Relaxed structures: Na2LiCu3C6

In Na2LiCu3C6, every C atom was replaced by Si or Ge. Each began in the structure of Na2LiCu3C6, and the atoms and the lattice relaxed within its symmetry.

Na2LiCu3C6 (R32), relaxed in r2SCAN (VASP):
{"group": "R32", "cell": {"a": 7.195, "c": 14.703}, "sites": [["C", "18f", 0.0093, 0.3114, 0.9578], ["Cu", "9e", 0, 0.3639, 0.5], ["Li", "3a", 0, 0, 0], ["Na", "6c", 0, 0, 0.3436]]}

Na2LiCu3Si6 (R32), unstable to distortion according to a learned potential, relaxed in PBEsol (GPAW):
{"group": "R32", "cell": {"a": 6.766, "c": 19.17}, "sites": [["Cu", "9e", 0, 0.2138, 0.5], ["Li", "3a", 0, 0, 0], ["Na", "6c", 0, 0, 0.1929], ["Si", "18f", 0.0974, 0.5329, 0.0532]]}

Na2LiCu3Ge6 (R32), unstable to distortion according to a learned potential, relaxed in PBEsol (GPAW):
{"group": "R32", "cell": {"a": 6.763, "c": 19.096}, "sites": [["Cu", "9e", 0, 0.2106, 0.5], ["Ge", "18f", 0.0007, 0.7752, 0.3959], ["Li", "3a", 0, 0, 0], ["Na", "6c", 0, 0, 0.1916]]}
